Crystal record: Lu3ScV4O16 (C222)

The starting structure is that of Lu3YCr4O16 (C222), with Cr replaced by V, and Y replaced by Sc. With the Lu_3 pseudopotential, Lu's bonds to O and F come out up to about 1% shorter than in all-electron runs with the same functional, and volumes up to 4% smaller.

Method
VASP relaxed the atoms and the lattice in PBE+U, with PBE PAW potentials (O, Sc_sv, V_pv, Lu_3), a 520 eV cutoff, Gaussian smearing of 0.05 eV, U = 3.25 eV on V d and 4×4×2 k-points along the computed cell's own vectors. r2SCAN was run once at that geometry, with no U, from the same starting spins. The spins are collinear and spin–orbit coupling is left out, so no moment has an orbital part. An atom's moment is the part within a sphere round it, so the atoms' moments needn't add up to the cell's.

Computing times, on virtual CPUs of a shared Intel Xeon server
Method | k-points | Work | Runs | Total CPU time
PBE+U (VASP) | 4×4×2 | 1 cell of 24 atoms, relaxed | 4 | 3.4 h
r2SCAN (VASP) | 4×4×2 | 1 cell of 24 atoms, fixed geometry | 1 | 87 min
A total includes any relaxation, mostly from another method's geometry, and further runs for band edges, spin states, other properties or references, whose cells and meshes can differ.

The PBE+U formation energy is against the pure elements, each relaxed by the same method but with no U on V. It includes the fitted corrections of Wang et al. (2021) that the Materials Project uses: −0.687 eV for each O and −1.700 eV for each V. In a test on known compounds, such values lay typically 0.05 eV per atom from measured enthalpies, and over 0.18 in one case of ten. It doesn't show whether the crystal is stable against other compounds.

Structure
The crystal is orthorhombic (C222). Its 24-atom cell in POSCAR format:
Lu3ScV4O16
1.0
3.1298 -4.9592 0
3.1298 4.9592 0
0 0 9.9274
O Sc V Lu
16 1 4 3
Direct
0.7743 0.5865 0.5939
0.2739 0.0852 0.0942
0.5865 0.7743 0.4061
0.0852 0.2739 0.9058
0.9205 0.2257 0.3495
0.4147 0.7282 0.8408
0.2257 0.9205 0.6505
0.7282 0.4147 0.1592
0.4135 0.2257 0.4061
0.9148 0.7261 0.9058
0.2257 0.4135 0.5939
0.7261 0.9148 0.0942
0.7743 0.0795 0.6505
0.2718 0.5853 0.1592
0.0795 0.7743 0.3495
0.5853 0.2718 0.8408
0 0 0.5
0.5 0.5 0.5
0 0 0
0.5 0 0.7445
0 0.5 0.2555
0.5 0.5 0
0 0.5 0.7482
0.5 0 0.2518

Spin moments in μB, in the same order of atoms:
PBE+U: 0.00 0.00 0.00 0.00 0.00 0.00 0.00 0.00 0.00 0.00 0.00 0.00 0.00 0.00 0.00 0.00 0.00 0.00 0.00 0.00 0.00 0.00 0.00 0.00
r2SCAN: 0.00 0.00 0.00 0.00 0.00 0.00 0.00 0.00 0.00 0.00 0.00 0.00 0.00 0.00 0.00 0.00 0.00 0.00 0.00 0.00 0.00 0.00 0.00 0.00

Results
Net spin moment of the 24-atom cell: PBE+U gives 0.00 μB, r2SCAN gives 0.00 μB
Formation energy: PBE+U gives −3.170 eV/atom
Volume: PBE+U gives 12.84 Å³ per atom

In PBE+U the state given has no atom with a moment of 0.1 μB or more, and a gap at the computed k-points. Its spins started with sizes of 3 μB on V. The crystal was first relaxed from a start with parallel spins, and two other patterns of signs were then tried at that geometry. Both ended with much the same moments as the first. An order that wasn't tried may lie lower. The relaxation kept the symmetry of the atoms and their starting spins. Any distortions of under 0.02 Å were then averaged out.